Orthorhombic MnGeSb2O8 from first principles

This crystal was built from MnSnSb2O8 (Cmmm) by replacing Sn by Ge.

The geometry is from r2SCAN (our DFT code, 500 eV cutoff) under symmetry constraints. Values from PBEsol (our DFT code) and the machine-learned potential SevenNet-l3i5 follow a separate relaxation.

Computing times, on virtual CPUs of a shared Intel Xeon server
Method | k-points | One run
r2SCAN (our DFT code) | 7×7×5 | 3.2 min on 2 CPUs
PBEsol (our DFT code) | 7×7×5 | 2 min on 1 CPU
rMS-RPBEl (VASP) | 7×7×5 | not given
r2SCAN+rVV10 (our DFT code) | 7×7×5 | 2.6 min on 1 CPU
HSE06 (our DFT code) | 7×7×5 | 2.8 min on 8 CPUs
SevenNet-l3i5 | n/a | 2 s on 1 CPU
One run is the wall time to compute the 12-atom cell from scratch, at fixed geometry with those k-points, plus any analysis of its bands, orbitals and charges, which differs between methods.

r2SCAN often misses the gap of magnetic compounds like this one. The formation energy's elemental references include antiferromagnetic fcc Mn. Bulk MnGeSb2O8 was computed with parallel spins. At its relaxed geometry under PBEsol, the lower of two antiparallel starts ends about 30 meV per magnetic atom lower, so the moment, gap and stability given are not the ground state's.

Formation energy (eV/atom): r2SCAN gives −1.672, PBEsol gives −1.494
Spin moment per atom (μB): r2SCAN gives 0.41, PBEsol gives 0.39
Volume per atom (Å³): r2SCAN gives 11.07, PBEsol gives 11.13, SevenNet-l3i5 gives 11.63
Bulk modulus (GPa): r2SCAN gives 200, PBEsol gives 189, SevenNet-l3i5 gives 164

It has no band gap in r2SCAN, and the states at the Fermi level are mainly Mn d and O p. PBEsol+DMFT in the program w2dynamics has no result, as its self-consistent loop didn't settle.

At 0 K, PBEsol finds no imaginary vibration at the zone centre.

The crystal is orthorhombic (Cmmm). Its primitive cell in POSCAR format:
MnGeSb2O8
1.0
3.2019 -3.3273 0
3.2019 3.3273 0
0 0 6.2361
O Mn Ge Sb
8 1 1 2
Direct
0.6878 0.3122 0
0.3122 0.6878 0
0.7012 0.2988 0.5
0.2988 0.7012 0.5
0.1934 0.1934 0.2732
0.8066 0.8066 0.7268
0.8066 0.8066 0.2732
0.1934 0.1934 0.7268
0 0 0
0 0 0.5
0.5 0.5 0.2524
0.5 0.5 0.7476